Relaxed structures: In2PAs

One point defect at a time was put into In2PAs: As vacancy (site 2 of 2); As-on-In antisite (next to 4 As); In interstitial. The perfect cell has 32 atoms. Its lattice was held, and the atoms relaxed.

A neutral As vacancy (site 2 of 2) in In2PAs (R3m), 32-atom cell, relaxed in PBEsol:
{"group": "R3m", "cell": {"a": 8.459, "c": 41.455}, "sites": [["As", "3a", 0, 0, 0.0614], ["As", "9b", 0.1675, 0.3349, 0.1452], ["As", "9b", 0.1761, 0.3522, 0.3965], ["In", "3a", 0, 0, 0.2492], ["In", "3a", 0, 0, 0.502], ["In", "3a", 0, 0, 0.7645], ["In", "3a", 0, 0, 0.9982], ["In", "9b", 0.0076, 0.5038, 0.4999], ["In", "9b", 0.1668, 0.3336, 0.5831], ["In", "9b", 0.1685, 0.337, 0.3322], ["In", "9b", 0.17, 0.3399, 0.0814], ["P", "3a", 0, 0, 0.3126], ["P", "3a", 0, 0, 0.5635], ["P", "9b", 0.003, 0.5015, 0.5621], ["P", "9b", 0.1668, 0.3337, 0.6448]]}

A neutral As-on-In antisite (next to 4 As) in In2PAs (R3m), 32-atom cell, relaxed in PBEsol:
{"group": "R3m", "cell": {"a": 8.459, "c": 41.455}, "sites": [["As", "3a", 0, 0, 0.061], ["As", "3a", 0, 0, 0.7495], ["As", "3a", 0, 0, 0.8128], ["As", "9b", 0.1667, 0.3334, 0.147], ["As", "9b", 0.1679, 0.3359, 0.3946], ["In", "3a", 0, 0, 0.25], ["In", "3a", 0, 0, 0.5025], ["In", "3a", 0, 0, 0.9974], ["In", "9b", 0.0008, 0.5004, 0.5024], ["In", "9b", 0.0015, 0.5007, 0.7504], ["In", "9b", 0.1668, 0.3335, 0.5832], ["In", "9b", 0.1668, 0.3335, 0.3308], ["P", "3a", 0, 0, 0.3116], ["P", "3a", 0, 0, 0.5639], ["P", "9b", 0.0001, 0.5, 0.5639], ["P", "9b", 0.1667, 0.3333, 0.6448]]}

A neutral In interstitial in In2PAs (R3m), 32-atom cell, relaxed in PBEsol:
33
Lattice="-4.2297 7.3261 0 -4.2297 -7.3261 0 0 4.8841 13.8184" pbc="T T T"
In -4.226 0.002 0.244
In -2.115 3.659 0.244
In -4.233 7.328 0.244
In -6.345 3.664 0.319
P -4.235 -2.439 0.985
P -6.345 1.215 0.985
P -2.115 1.221 0.994
P -4.224 4.887 0.985
In -4.202 -2.458 3.509
In -2.115 1.221 3.533
In -6.345 1.253 3.508
In -4.258 4.868 3.509
P -6.345 -1.221 4.118
P -4.232 -4.886 4.312
P -2.115 -1.218 4.312
P -4.227 2.441 4.312
In -6.345 -1.221 6.582
In -8.413 2.469 6.832
In -4.276 2.469 6.832
In -6.345 6.052 6.832
As -4.347 -0.068 7.775
As -6.345 3.663 7.844
As -2.115 3.798 7.774
As -4.113 7.258 7.775
In -2.115 1.221 8.727
In -4.298 -0.039 10.525
In -6.345 3.663 10.452
In -2.115 3.741 10.525
In -4.161 7.287 10.525
As -4.198 -2.461 11.428
As -6.345 1.259 11.429
As -4.262 4.865 11.428
As -2.115 1.22 11.524
